Computed properties of Mg3ZnN (Pm-3m)

Mg3ZnN was derived from Mn3ZnN (Pm-3m) by replacing Mn by Mg.

How was it computed?
VASP relaxed the cell in PBE, with PBE PAW potentials (N, Mg, Zn), a 520 eV cutoff, Gaussian smearing of 0.1 eV. A copy was also relaxed with the machine-learned potential PET-OMat-S and SCAN (VASP).

Computing times, on virtual CPUs of a shared server
Method | k-points | One run
PBE (VASP) | 9×9×9 | 20 s on 1 CPU
SCAN (VASP) | 9×9×9 | 2.4 min on 1 CPU
PET-OMat-S | n/a | under 1 s on 1 CPU
One run is the wall time to compute the 5-atom cell from scratch, at fixed geometry with those k-points, plus any analysis of its bands, orbitals and charges, which differs between methods.

The density of states is a broadened average over interpolated bands, and can be 20% or more from the value at the Fermi level itself.

What does the calculation predict?
Formation energy (eV/atom): PBE gives −0.326, PET-OMat-S gives −0.349, SCAN gives −0.441
Volume per atom (Å³): PBE gives 15.78, PET-OMat-S gives 15.73, SCAN gives 15.16
Bulk modulus (GPa): PBE gives 71, PET-OMat-S gives 74
Density of states at E_F (states/eV per atom): PBE gives 0.34, SCAN gives 0.32
Shear modulus (GPa): PBE gives 48, PET-OMat-S gives 50
Highest phonon at Γ (cm⁻¹): PBE gives 484, PET-OMat-S gives 488

It has no band gap in PBE, and the states at the Fermi level are mainly N p and Zn p.

What is known of its stability?
At 0 K, PBE finds no imaginary vibration at the zone centre.

Where are the atoms?
The crystal is cubic (Pm-3m). Its primitive cell in JSON:
{"lattice_angstrom": [[4.2888, 0.0, 0.0], [0.0, 4.2888, 0.0], [0.0, 0.0, 4.2888]], "species": ["N", "Mg", "Mg", "Mg", "Zn"], "fractional": [[0.5, 0.5, 0.5], [0.5, 0.0, 0.5], [0.0, 0.5, 0.5], [0.5, 0.5, 0.0], [0.0, 0.0, 0.0]]}